Crystal record: SrZn2O3 (Cmmm)

This crystal was derived from SrCu2O3 (Cmmm) by replacing Cu by Zn.

The geometry is from r2SCAN (our DFT code, 500 eV cutoff) under symmetry constraints. Single-point runs followed with PBEsol+SOC (VASP). Values from the hybrid HSE06 (our DFT code) and PBEsol (our DFT code) follow a separate relaxation.

Computing times, on virtual CPUs of a shared AMD EPYC server
Method | k-points | One run
r2SCAN (our DFT code) | 10×10×10 | 80 s on 1 CPU
PBEsol (our DFT code) | 10×10×10 | 38 s on 1 CPU
PBEsol+SOC (VASP) | 10×10×10 | not given
r2SCAN (our DFT code, second run) | 10×10×10 | 32 s on 1 CPU
HSE06 (our DFT code) | 10×10×10 | 44 s on 8 CPUs
HSE12s (our DFT code) | 10×10×10 | 34 s on 8 CPUs
One run is the wall time to compute the 6-atom cell from scratch, at fixed geometry with those k-points, plus any analysis of its bands, orbitals and charges, which differs between methods.

A machine-learned potential finds that this structure, once disturbed, distorts and gains at least 140 meV per atom.

The crystal is orthorhombic (Cmmm). Its primitive cell in POSCAR format:
SrZn2O3
1.0
2.0796 -5.8029 0
2.0796 5.8029 0
0 0 3.4541
O Zn Sr
3 2 1
Direct
0.5 0.5 0.5
0.8322 0.1678 0.5
0.1678 0.8322 0.5
0.6672 0.3328 0.5
0.3328 0.6672 0.5
0 0 0

Sr has 8 O at 2.60 to 2.70 Å; Zn has 4 O at 1.92 to 2.08 Å.

Property | r2SCAN | HSE06 | PBEsol | PBEsol+SOC
Band gap (eV) | 0.78 | 1.79 | 0.39 | 0.34
Formation energy (eV/atom) | −1.877 | −1.725 | −1.721 | n/a
Volume per atom (Å³) | 13.89 | 14.05 | 13.75 | n/a
Harmonic-mean electron mass (m_e) | 0.352 | 0.352 | 0.322 | n/a
Highest TO phonon at Γ (cm⁻¹) | 595 | n/a | 587 | n/a

In r2SCAN the gap is indirect; the valence edge is mainly O p and Zn d; the conduction edge is mainly Zn s, Sr s and O s.

At 0 K, r2SCAN finds it unstable, with imaginary vibration at the zone centre (down to 98i cm⁻¹).